Relaxed structures: Mg2CdZn5O8

One point defect at a time was put into Mg2CdZn5O8: Zn vacancy (site 1 of 5); Cd vacancy. The perfect cell has 64 atoms. Its lattice was held, and the atoms relaxed.

Mg2CdZn5O8 (P3m1), relaxed in r2SCAN:
{"group": "P3m1", "cell": {"a": 3.277, "c": 21.182}, "sites": [["Cd", "1c", "2/3", "1/3", 0.747], ["Mg", "1b", "1/3", "2/3", 0.1298], ["Mg", "1c", "2/3", "1/3", 0.251], ["O", "1b", "1/3", "2/3", 0.0366], ["O", "1b", "1/3", "2/3", 0.2775], ["O", "1b", "1/3", "2/3", 0.5205], ["O", "1b", "1/3", "2/3", 0.7937], ["O", "1c", "2/3", "1/3", 0.1581], ["O", "1c", "2/3", "1/3", 0.3989], ["O", "1c", "2/3", "1/3", 0.6421], ["O", "1c", "2/3", "1/3", 0.9142], ["Zn", "1b", "1/3", "2/3", 0.3706], ["Zn", "1b", "1/3", "2/3", 0.6138], ["Zn", "1b", "1/3", "2/3", 0.8859], ["Zn", "1c", "2/3", "1/3", 0.0073], ["Zn", "1c", "2/3", "1/3", 0.4923]]}

Mg2CdZn5O8 (P3m1), relaxed in r2SCAN+D4:
{"group": "P3m1", "cell": {"a": 3.268, "c": 21.124}, "sites": [["Cd", "1b", "1/3", "2/3", 0.2531], ["Mg", "1b", "1/3", "2/3", 0.749], ["Mg", "1c", "2/3", "1/3", 0.8702], ["O", "1b", "1/3", "2/3", 0.0858], ["O", "1b", "1/3", "2/3", 0.3579], ["O", "1b", "1/3", "2/3", 0.6011], ["O", "1b", "1/3", "2/3", 0.8419], ["O", "1c", "2/3", "1/3", 0.2063], ["O", "1c", "2/3", "1/3", 0.4796], ["O", "1c", "2/3", "1/3", 0.7225], ["O", "1c", "2/3", "1/3", 0.9633], ["Zn", "1b", "1/3", "2/3", 0.5077], ["Zn", "1b", "1/3", "2/3", 0.9926], ["Zn", "1c", "2/3", "1/3", 0.114], ["Zn", "1c", "2/3", "1/3", 0.3862], ["Zn", "1c", "2/3", "1/3", 0.6294]]}

A neutral Zn vacancy (site 1 of 5) in Mg2CdZn5O8 (P3m1), 64-atom cell, spin-polarized, relaxed in r2SCAN:
{"group": "P3m1", "cell": {"a": 6.553, "c": 21.182}, "sites": [["Cd", "1c", "2/3", "1/3", 0.2556], ["Cd", "3d", 0.1647, 0.3293, 0.2527], ["Mg", "1a", 0, 0, 0.8696], ["Mg", "1c", "2/3", "1/3", 0.7481], ["Mg", "3d", 0.1666, 0.3332, 0.7485], ["Mg", "3d", 0.5002, 0.0005, 0.8691], ["O", "1a", 0, 0, 0.2087], ["O", "1a", 0, 0, 0.4796], ["O", "1a", 0, 0, 0.7225], ["O", "1a", 0, 0, 0.9636], ["O", "1c", "2/3", "1/3", 0.0858], ["O", "1c", "2/3", "1/3", 0.3595], ["O", "1c", "2/3", "1/3", 0.6015], ["O", "1c", "2/3", "1/3", 0.841], ["O", "3d", 0, 0.5, 0.4803], ["O", "3d", 0.0003, 0.5002, 0.7225], ["O", "3d", 0.1664, 0.3328, 0.8416], ["O", "3d", 0.1666, 0.3332, 0.6013], ["O", "3d", 0.1672, 0.3344, 0.3585], ["O", "3d", 0.1863, 0.3726, 0.083], ["O", "3d", 0.5006, 0.0012, 0.9622], ["O", "3d", 0.5012, 0.0025, 0.2075], ["Zn", "1a", 0, 0, 0.3857], ["Zn", "1a", 0, 0, 0.6293], ["Zn", "1c", "2/3", "1/3", 0.5079], ["Zn", "1c", "2/3", "1/3", 0.9918], ["Zn", "3d", 0.0002, 0.5001, 0.6292], ["Zn", "3d", 0.0014, 0.5007, 0.3868], ["Zn", "3d", 0.1664, 0.3328, 0.5078], ["Zn", "3d", 0.1667, 0.3334, 0.992], ["Zn", "3d", 0.5025, 0.005, 0.1163]]}

A neutral Zn vacancy (site 1 of 5) in Mg2CdZn5O8 (P3m1), 64-atom cell, spin-polarized, relaxed in PBEsol (doubtful):
{"group": "P3m1", "cell": {"a": 6.549, "c": 21.174}, "sites": [["Cd", "1c", "2/3", "1/3", 0.2545], ["Cd", "3d", 0.167, 0.3341, 0.2529], ["Mg", "1a", 0, 0, 0.87], ["Mg", "1c", "2/3", "1/3", 0.7481], ["Mg", "3d", 0.1667, 0.3333, 0.7484], ["Mg", "3d", 0.5001, 0.0002, 0.87], ["O", "1a", 0, 0, 0.213], ["O", "1a", 0, 0, 0.4787], ["O", "1a", 0, 0, 0.722], ["O", "1a", 0, 0, 0.964], ["O", "1c", "2/3", "1/3", 0.0868], ["O", "1c", "2/3", "1/3", 0.3581], ["O", "1c", "2/3", "1/3", 0.601], ["O", "1c", "2/3", "1/3", 0.8414], ["O", "3d", 0.0002, 0.5001, 0.722], ["O", "3d", 0.1666, 0.3331, 0.6007], ["O", "3d", 0.1666, 0.3331, 0.8417], ["O", "3d", 0.1674, 0.3349, 0.358], ["O", "3d", 0.182, 0.3641, 0.0843], ["O", "3d", 0.5001, 0.0002, 0.4796], ["O", "3d", 0.5005, 0.0009, 0.9634], ["O", "3d", 0.5011, 0.0022, 0.2068], ["Zn", "1a", 0, 0, 0.3848], ["Zn", "1a", 0, 0, 0.629], ["Zn", "1c", "2/3", "1/3", 0.5077], ["Zn", "1c", "2/3", "1/3", 0.9926], ["Zn", "3d", 0.0003, 0.5002, 0.6289], ["Zn", "3d", 0.0008, 0.5004, 0.3863], ["Zn", "3d", 0.1659, 0.3318, 0.994], ["Zn", "3d", 0.1663, 0.3325, 0.5073], ["Zn", "3d", 0.5002, 0.0003, 0.1146]]}

A neutral Zn vacancy (site 1 of 5) in Mg2CdZn5O8 (P3m1), 64-atom cell, spin-polarized, relaxed in r2SCAN+D4:
{"group": "P3m1", "cell": {"a": 6.535, "c": 21.124}, "sites": [["Cd", "1c", "2/3", "1/3", 0.2559], ["Cd", "3d", 0.1637, 0.3274, 0.2523], ["Mg", "1a", 0, 0, 0.8697], ["Mg", "1c", "2/3", "1/3", 0.7483], ["Mg", "3d", 0.1666, 0.3332, 0.7486], ["Mg", "3d", 0.5002, 0.0004, 0.8694], ["O", "1a", 0, 0, 0.2065], ["O", "1a", 0, 0, 0.4795], ["O", "1a", 0, 0, 0.7225], ["O", "1a", 0, 0, 0.9637], ["O", "1c", "2/3", "1/3", 0.086], ["O", "1c", "2/3", "1/3", 0.3597], ["O", "1c", "2/3", "1/3", 0.6013], ["O", "1c", "2/3", "1/3", 0.8413], ["O", "3d", 0.0002, 0.5001, 0.4801], ["O", "3d", 0.0002, 0.5001, 0.7225], ["O", "3d", 0.1665, 0.3329, 0.8417], ["O", "3d", 0.1666, 0.3332, 0.6012], ["O", "3d", 0.167, 0.3341, 0.3581], ["O", "3d", 0.1853, 0.3707, 0.0836], ["O", "3d", 0.5004, 0.0009, 0.9625], ["O", "3d", 0.5013, 0.0025, 0.2076], ["Zn", "1a", 0, 0, 0.3857], ["Zn", "1a", 0, 0, 0.6293], ["Zn", "1c", "2/3", "1/3", 0.5076], ["Zn", "1c", "2/3", "1/3", 0.9919], ["Zn", "3d", 0.0001, 0.5001, 0.6292], ["Zn", "3d", 0.0018, 0.5009, 0.3866], ["Zn", "3d", 0.1664, 0.3328, 0.5077], ["Zn", "3d", 0.1664, 0.3329, 0.9925], ["Zn", "3d", 0.5024, 0.0048, 0.1163]]}

A neutral Cd vacancy in Mg2CdZn5O8 (P3m1), 64-atom cell, spin-polarized, relaxed in r2SCAN:
63
Lattice="3.2767 -5.6754 0 3.2767 5.6754 0 0 0 21.1825" pbc="T T T"
O 3.276 -3.707 1.925
O 1.455 -1.05 1.912
O 4.903 -0.921 1.875
O 3.219 1.738 1.943
Zn 3.209 -1.774 2.464
Zn 1.53 0.84 2.575
Zn 4.953 0.947 2.588
Zn 3.115 3.631 2.611
O 3.321 -1.173 4.369
O 1.347 0.614 4.527
O 5.254 1.153 4.52
O 2.59 3.248 4.474
Cd 3.641 -3.154 5.207
Cd 3.281 1.191 5.3
Cd 3.083 5.067 5.549
O 3.327 -3.69 7.424
O 1.558 -0.925 7.49
O 5.008 -0.899 7.461
O 3.287 1.823 7.497
Zn 3.275 -1.764 7.985
Zn 1.611 0.94 8.082
Zn 4.99 0.992 8.061
Zn 3.289 3.7 8.115
O 3.283 -1.85 10.028
O 1.629 0.962 10.092
O 4.939 0.971 10.072
O 3.274 3.767 10.11
Zn 3.285 -3.73 10.673
Zn 1.637 -0.938 10.667
Zn 4.919 -0.927 10.666
Zn 3.283 1.874 10.694
O 3.266 -3.769 12.676
O 1.625 -0.945 12.674
O 4.904 -0.94 12.673
O 3.267 1.885 12.692
Zn 3.265 -1.88 13.298
Zn 1.619 0.945 13.291
Zn 4.912 0.948 13.296
Zn 3.263 3.783 13.288
O 3.253 -1.894 15.291
O 1.61 0.937 15.285
O 4.896 0.939 15.29
O 3.25 3.775 15.286
Mg 3.254 -3.787 15.866
Mg 1.61 -0.954 15.864
Mg 4.892 -0.952 15.866
Mg 3.251 1.88 15.856
O 3.247 -3.792 17.861
O 1.598 -0.963 17.859
O 4.881 -0.958 17.862
O 3.24 1.867 17.85
Mg 3.239 -1.901 18.473
Mg 1.602 0.927 18.475
Mg 4.884 0.936 18.466
Mg 3.238 3.755 18.461
O 3.223 -1.89 20.475
O 1.583 0.906 20.478
O 4.889 0.94 20.466
O 3.212 3.716 20.456
Zn 3.244 -3.782 21.116
Zn 1.547 -0.991 21.106
Zn 4.886 -0.954 21.081
Zn 3.23 1.832 21.135

A neutral Cd vacancy in Mg2CdZn5O8 (P3m1), 64-atom cell, spin-polarized, relaxed in PBEsol:
63
Lattice="3.2746 -5.6717 0 3.2746 5.6717 0 0 0 21.174" pbc="T T T"
O 1.442 -1.071 1.947
O 4.885 -0.9 1.893
O 3.123 1.709 1.914
O 3.217 -3.678 1.952
Zn 3.203 -1.74 2.578
Zn 1.438 0.83 2.605
Zn 4.868 0.988 2.558
Zn 3.084 3.595 2.573
O 2.499 3.098 4.398
O 3.461 -1.204 4.471
O 1.106 0.523 4.539
O 5.018 1.274 4.498
Cd 3.477 -3.209 5.221
Cd 5.847 -0.634 5.287
Cd 3.053 1.028 5.321
O 3.384 -3.681 7.449
O 5.091 -0.883 7.435
O 3.339 1.838 7.462
O 1.726 -0.911 7.609
Zn 3.401 -1.772 8.027
Zn 5.034 1.009 8.046
Zn 3.41 3.739 8.027
Zn 1.671 0.957 8.093
O 3.37 -1.852 10.059
O 1.689 0.979 10.102
O 4.992 0.976 10.057
O 3.339 3.776 10.059
Zn 1.703 -0.934 10.63
Zn 3.337 -3.731 10.68
Zn 5.003 -0.918 10.664
Zn 3.342 1.898 10.676
O 1.668 -0.939 12.648
O 3.303 -3.763 12.677
O 4.951 -0.931 12.666
O 3.308 1.896 12.675
Zn 3.306 -1.868 13.281
Zn 1.664 0.948 13.275
Zn 4.945 0.956 13.291
Zn 3.311 3.789 13.281
O 3.276 -1.885 15.271
O 1.635 0.942 15.266
O 4.914 0.946 15.279
O 3.274 3.778 15.272
Mg 3.276 -3.777 15.848
Mg 3.27 1.886 15.849
Mg 1.634 -0.947 15.852
Mg 4.913 -0.945 15.854
O 3.25 -3.783 17.848
O 3.241 1.871 17.85
O 1.604 -0.959 17.85
O 4.887 -0.952 17.855
Mg 3.245 -1.894 18.473
Mg 1.6 0.929 18.474
Mg 4.888 0.942 18.467
Mg 3.243 3.76 18.467
O 3.21 -1.882 20.479
O 1.543 0.898 20.482
O 4.868 0.948 20.472
O 3.197 3.72 20.47
Zn 3.221 -3.765 21.136
Zn 1.54 -0.995 21.132
Zn 4.866 -0.947 21.094
Zn 3.192 1.824 21.109

A neutral Cd vacancy in Mg2CdZn5O8 (P3m1), 64-atom cell, spin-polarized, relaxed in r2SCAN+D4:
63
Lattice="3.2677 -5.6598 0 3.2677 5.6598 0 0 0 21.1243" pbc="T T T"
O 3.272 -3.689 1.926
O 1.451 -1.047 1.911
O 4.894 -0.916 1.876
O 3.215 1.733 1.943
Zn 3.202 -1.762 2.47
Zn 1.528 0.84 2.569
Zn 4.945 0.946 2.588
Zn 3.109 3.621 2.614
O 3.31 -1.149 4.366
O 1.349 0.61 4.515
O 5.255 1.158 4.514
O 2.585 3.235 4.472
Cd 3.641 -3.13 5.198
Cd 3.282 1.177 5.283
Cd 3.086 5.053 5.539
O 3.313 -3.682 7.401
O 4.985 -0.902 7.432
O 1.542 -0.927 7.456
O 3.273 1.812 7.473
Zn 3.256 -1.759 7.955
Zn 4.973 0.985 8.033
Zn 1.601 0.933 8.055
Zn 3.27 3.682 8.089
O 3.268 -1.846 9.993
O 4.923 0.965 10.039
O 1.621 0.956 10.06
O 3.26 3.753 10.077
Zn 3.272 -3.72 10.637
Zn 1.628 -0.939 10.634
Zn 4.901 -0.927 10.631
Zn 3.271 1.864 10.66
O 3.256 -3.759 12.636
O 1.619 -0.945 12.636
O 4.888 -0.939 12.634
O 3.257 1.878 12.654
Zn 3.252 3.771 13.249
Zn 3.255 -1.876 13.26
Zn 1.613 0.941 13.251
Zn 4.898 0.944 13.256
O 3.244 -1.89 15.248
O 1.606 0.934 15.242
O 4.883 0.936 15.246
O 3.241 3.764 15.243
Mg 3.246 -3.777 15.823
Mg 1.605 -0.951 15.82
Mg 4.878 -0.949 15.822
Mg 3.242 1.874 15.812
O 3.239 -3.78 17.813
O 1.594 -0.96 17.811
O 4.869 -0.955 17.813
O 3.232 1.862 17.802
Mg 3.231 -1.894 18.424
Mg 1.599 0.926 18.427
Mg 4.872 0.935 18.418
Mg 3.229 3.746 18.412
O 3.216 -1.882 20.42
O 1.58 0.906 20.425
O 4.878 0.94 20.412
O 3.204 3.707 20.402
Zn 4.875 -0.95 21.029
Zn 3.238 -3.767 21.063
Zn 1.544 -0.987 21.051
Zn 3.224 1.829 21.081
